Relaxed structures: TiPtSi

In TiPtSi, one Ti atom in 8 was replaced by Zr or Nb. All runs used one cell of 24 atoms, in which the atoms and the lattice relaxed.

TiPtSi (Pnma), relaxed in GAM (VASP):
{"group": "Pnma", "cell": {"a": 6.207, "b": 3.741, "c": 7.414}, "sites": [["Pt", "4c", 0.1494, 0.75, 0.5623], ["Si", "4c", 0.2465, 0.25, 0.3721], ["Ti", "4c", 0.0309, 0.75, 0.1768]]}

TiPtSi (Pnma), relaxed in r2SCAN+SOC (our DFT code):
{"group": "Pnma", "cell": {"a": 6.349, "b": 3.791, "c": 7.337}, "sites": [["Pt", "4c", 0.1478, 0.75, 0.5655], ["Si", "4c", 0.2418, 0.25, 0.3762], ["Ti", "4c", 0.0266, 0.75, 0.174]]}

TiPtSi (Pnma), relaxed in HSE06 (VASP):
{"group": "Pnma", "cell": {"a": 6.337, "b": 3.771, "c": 7.326}, "sites": [["Pt", "4c", 0.1468, 0.75, 0.5654], ["Si", "4c", 0.2434, 0.25, 0.3757], ["Ti", "4c", 0.0266, 0.75, 0.1736]]}

Zr substituting for Ti in TiPtSi (Pnma), 1 in 8, relaxed in r2SCAN (our DFT code):
24
Lattice="-6.3934 3.8082 -0.0043 6.3934 3.8082 0.0043 -0.0051 3.8082 -7.374" pbc="T T T"
Pt -2.266 8.568 -6.904
Pt 4.141 8.568 -6.875
Si 1.648 8.568 -6.48
Si 1.645 4.76 -6.439
Ti -0.165 6.654 -6.087
Ti -0.165 10.483 -6.087
Ti -3.372 6.655 -4.984
Ti 3.021 6.674 -4.979
Si -1.521 8.568 -4.654
Si -1.552 4.76 -4.593
Pt 0.934 4.76 -4.167
Pt 0.936 8.568 -4.195
Pt -0.942 2.862 -3.205
Pt -0.942 6.658 -3.205
Si 1.509 2.82 -2.778
Si 1.509 6.7 -2.778
Ti -3.038 4.76 -2.408
Zr 3.364 4.76 -2.392
Ti 0.176 0.952 -1.26
Ti 0.17 4.76 -1.287
Si -1.625 2.875 -0.891
Si -1.625 6.646 -0.891
Pt 2.247 2.838 -0.472
Pt -4.147 2.874 -0.477

Zr substituting for Ti in TiPtSi (Pnma), 1 in 8, relaxed in PBEsol (our DFT code):
24
Lattice="-6.3436 3.7936 -0.0039 6.3436 3.7936 0.0039 -0.0046 3.7936 -7.3525" pbc="T T T"
Pt -2.245 8.536 -6.893
Pt 4.11 8.536 -6.864
Si 1.627 8.536 -6.458
Si 1.624 4.742 -6.418
Ti -0.17 6.629 -6.062
Ti -0.17 10.443 -6.062
Ti -3.352 6.632 -4.974
Ti 2.991 6.646 -4.97
Si -1.549 4.742 -4.583
Si -1.517 8.536 -4.642
Pt 0.93 8.536 -4.173
Pt 0.927 4.742 -4.145
Pt -0.936 2.851 -3.206
Pt -0.936 6.633 -3.206
Si 1.505 2.81 -2.765
Si 1.505 6.674 -2.765
Ti -3.006 4.742 -2.393
Zr 3.343 4.742 -2.381
Ti 0.181 0.948 -1.265
Ti 0.174 4.742 -1.291
Si -1.604 2.862 -0.893
Si -1.604 6.622 -0.893
Pt 2.23 2.828 -0.462
Pt -4.114 2.862 -0.466

Zr substituting for Ti in TiPtSi (Pnma), 1 in 8, relaxed in GAM (VASP):
24
Lattice="-6.2596 3.7505 -0.0073 6.2596 3.7505 0.0073 -0.0083 3.7505 -7.4446" pbc="T T T"
Pt -2.205 8.439 -6.987
Pt 4.059 8.439 -6.967
Si 1.583 4.688 -6.471
Si 1.585 8.439 -6.508
Ti -0.191 6.557 -6.131
Ti -0.191 10.321 -6.131
Ti -3.329 6.56 -5.044
Ti 2.93 6.567 -5.037
Si -1.546 4.688 -4.677
Si -1.517 8.439 -4.721
Pt 0.922 4.688 -4.183
Pt 0.923 8.439 -4.206
Pt -0.933 2.822 -3.267
Pt -0.933 6.554 -3.267
Si 1.493 2.776 -2.766
Si 1.493 6.6 -2.766
Ti -2.946 4.688 -2.414
Zr 3.314 4.688 -2.401
Ti 0.191 0.938 -1.294
Ti 0.195 4.688 -1.314
Si -1.564 2.832 -0.935
Si -1.564 6.544 -0.935
Pt -4.064 2.832 -0.46
Pt 2.196 2.793 -0.453

Zr substituting for Ti in TiPtSi (Pnma), 1 in 8, relaxed in r2SCAN+SOC (our DFT code):
24
Lattice="-6.3899 3.8075 -0.0047 6.3899 3.8075 0.0047 -0.0055 3.8075 -7.3644" pbc="T T T"
Pt -2.266 8.567 -6.897
Pt 4.138 8.567 -6.867
Si 1.647 8.567 -6.471
Si 1.644 4.759 -6.43
Ti -0.165 6.653 -6.079
Ti -0.165 10.481 -6.079
Ti -3.37 6.654 -4.978
Ti 3.02 6.673 -4.973
Si -1.551 4.759 -4.587
Si -1.52 8.567 -4.648
Pt 0.932 4.759 -4.159
Pt 0.934 8.567 -4.188
Pt -0.941 2.861 -3.202
Pt -0.941 6.657 -3.202
Si 1.507 2.82 -2.774
Si 1.507 6.699 -2.774
Ti -3.036 4.759 -2.405
Zr 3.361 4.759 -2.389
Ti 0.176 0.952 -1.258
Ti 0.169 4.759 -1.285
Si -1.624 2.874 -0.89
Si -1.624 6.645 -0.89
Pt 2.246 2.838 -0.47
Pt -4.144 2.874 -0.475

Zr substituting for Ti in TiPtSi (Pnma), 1 in 8, relaxed in HSE06 (VASP):
24
Lattice="-6.3789 3.7878 -0.0044 6.3789 3.7878 0.0044 -0.0051 3.7878 -7.3529" pbc="T T T"
Pt -2.267 8.523 -6.888
Pt 4.124 8.523 -6.86
Si 1.633 8.523 -6.456
Si 1.631 4.735 -6.416
Ti -0.165 6.618 -6.072
Ti -0.165 10.427 -6.072
Ti -3.366 6.618 -4.97
Ti 3.013 6.64 -4.965
Si -1.556 4.735 -4.585
Si -1.527 8.523 -4.645
Pt 0.925 8.523 -4.178
Pt 0.929 4.735 -4.149
Pt -0.935 2.847 -3.199
Pt -0.935 6.623 -3.199
Si 1.513 2.804 -2.766
Si 1.513 6.665 -2.766
Ti -3.032 4.735 -2.405
Zr 3.356 4.735 -2.387
Ti 0.177 0.947 -1.254
Ti 0.173 4.735 -1.28
Si -1.609 2.86 -0.892
Si -1.609 6.61 -0.892
Pt 2.247 2.823 -0.468
Pt -4.132 2.859 -0.472

Nb substituting for Ti in TiPtSi (Pnma), 1 in 8, relaxed in r2SCAN (our DFT code):
24
Lattice="-6.3641 3.7944 0.0023 6.3641 3.7944 -0.0023 0.0027 3.7944 -7.3523" pbc="T T T"
Pt -2.232 8.537 -6.864
Pt 4.115 8.537 -6.867
Si 1.641 4.743 -6.451
Si 1.638 8.537 -6.435
Ti -0.173 6.637 -6.081
Ti -0.173 10.438 -6.081
Ti 3.012 6.63 -4.949
Ti -3.352 6.651 -4.947
Si -1.552 4.743 -4.588
Si -1.524 8.537 -4.589
Pt 0.928 4.743 -4.184
Pt 0.957 8.537 -4.149
Pt -0.922 2.857 -3.204
Pt -0.922 6.629 -3.204
Si 1.534 2.846 -2.757
Si 1.534 6.64 -2.757
Ti -2.997 4.743 -2.388
Nb 3.348 4.743 -2.416
Ti 0.164 0.949 -1.277
Ti 0.187 4.743 -1.28
Si -1.641 2.849 -0.916
Si -1.641 6.637 -0.916
Pt -4.13 2.849 -0.462
Pt 2.235 2.842 -0.465

Nb substituting for Ti in TiPtSi (Pnma), 1 in 8, relaxed in PBEsol (our DFT code):
24
Lattice="-6.3141 3.7825 0.0015 6.3141 3.7825 -0.0015 0.0018 3.7825 -7.3313" pbc="T T T"
Pt -2.216 8.511 -6.854
Pt 4.085 8.511 -6.858
Si 1.619 4.728 -6.429
Si 1.618 8.511 -6.414
Ti -0.177 6.617 -6.054
Ti -0.177 10.404 -6.054
Ti -3.333 6.629 -4.941
Ti 2.981 6.61 -4.943
Si -1.549 4.728 -4.578
Si -1.52 8.511 -4.58
Pt 0.922 4.728 -4.16
Pt 0.947 8.511 -4.129
Pt -0.918 2.848 -3.203
Pt -0.918 6.608 -3.203
Si 1.529 2.837 -2.747
Si 1.529 6.62 -2.747
Ti -2.97 4.728 -2.374
Nb 3.329 4.728 -2.4
Ti 0.169 0.946 -1.283
Ti 0.191 4.728 -1.284
Si -1.619 2.841 -0.915
Si -1.619 6.615 -0.915
Pt -4.098 2.84 -0.455
Pt 2.217 2.834 -0.456

Nb substituting for Ti in TiPtSi (Pnma), 1 in 8, relaxed in GAM (VASP):
24
Lattice="-6.2285 3.7432 0.0017 6.2285 3.7432 -0.0017 0.0019 3.7432 -7.4178" pbc="T T T"
Pt 4.042 8.422 -6.954
Pt -2.18 8.422 -6.948
Si 1.578 4.679 -6.474
Si 1.582 8.422 -6.468
Ti -0.189 6.551 -6.113
Ti -0.189 10.294 -6.113
Ti 2.923 6.544 -5.012
Ti -3.306 6.558 -5.01
Si -1.543 4.679 -4.662
Si -1.518 8.422 -4.66
Pt 0.921 4.679 -4.186
Pt 0.938 8.422 -4.168
Pt -0.915 2.821 -3.257
Pt -0.915 6.537 -3.257
Si 1.522 2.803 -2.754
Si 1.522 6.555 -2.754
Ti -2.916 4.679 -2.394
Nb 3.305 4.679 -2.409
Ti 0.184 0.936 -1.311
Ti 0.204 4.679 -1.309
Si -1.578 2.813 -0.951
Si -1.578 6.545 -0.951
Pt 2.18 2.8 -0.451
Pt -4.048 2.815 -0.449

Nb substituting for Ti in TiPtSi (Pnma), 1 in 8, relaxed in r2SCAN+SOC (our DFT code):
24
Lattice="-6.3604 3.7936 0.0019 6.3604 3.7936 -0.0019 0.0023 3.7936 -7.3437" pbc="T T T"
Pt -2.231 8.536 -6.858
Pt 4.113 8.536 -6.861
Si 1.641 4.742 -6.443
Si 1.637 8.536 -6.427
Ti -0.173 6.636 -6.074
Ti -0.173 10.436 -6.074
Ti -3.35 6.649 -4.942
Ti 3.01 6.628 -4.944
Si -1.551 4.742 -4.584
Si -1.522 8.536 -4.584
Pt 0.927 4.742 -4.176
Pt 0.955 8.536 -4.143
Pt -0.922 2.857 -3.201
Pt -0.922 6.627 -3.201
Si 1.532 2.845 -2.753
Si 1.532 6.639 -2.753
Ti -2.996 4.742 -2.385
Nb 3.346 4.742 -2.413
Ti 0.164 0.948 -1.276
Ti 0.187 4.742 -1.279
Si -1.641 2.848 -0.915
Si -1.641 6.636 -0.915
Pt -4.127 2.849 -0.461
Pt 2.234 2.842 -0.463

Nb substituting for Ti in TiPtSi (Pnma), 1 in 8, relaxed in HSE06 (VASP):
24
Lattice="-6.3612 3.7661 0.0045 6.3612 3.7661 -0.0045 0.0052 3.7661 -7.3325" pbc="T T T"
Pt 4.108 8.474 -6.856
Pt -2.241 8.474 -6.847
Si 1.633 4.708 -6.43
Si 1.627 8.474 -6.412
Ti -0.167 6.587 -6.078
Ti -0.167 10.36 -6.078
Ti -3.355 6.599 -4.925
Ti 3.006 6.583 -4.929
Si -1.555 4.708 -4.586
Si -1.525 8.474 -4.587
Pt 0.928 4.708 -4.166
Pt 0.96 8.474 -4.127
Pt -0.917 2.833 -3.198
Pt -0.917 6.582 -3.198
Si 1.54 2.826 -2.74
Si 1.54 6.589 -2.74
Ti -2.988 4.708 -2.388
Nb 3.35 4.708 -2.425
Ti 0.163 0.942 -1.262
Ti 0.182 4.708 -1.263
Si -1.63 2.828 -0.919
Si -1.63 6.587 -0.919
Pt -4.123 2.825 -0.457
Pt 2.238 2.824 -0.461
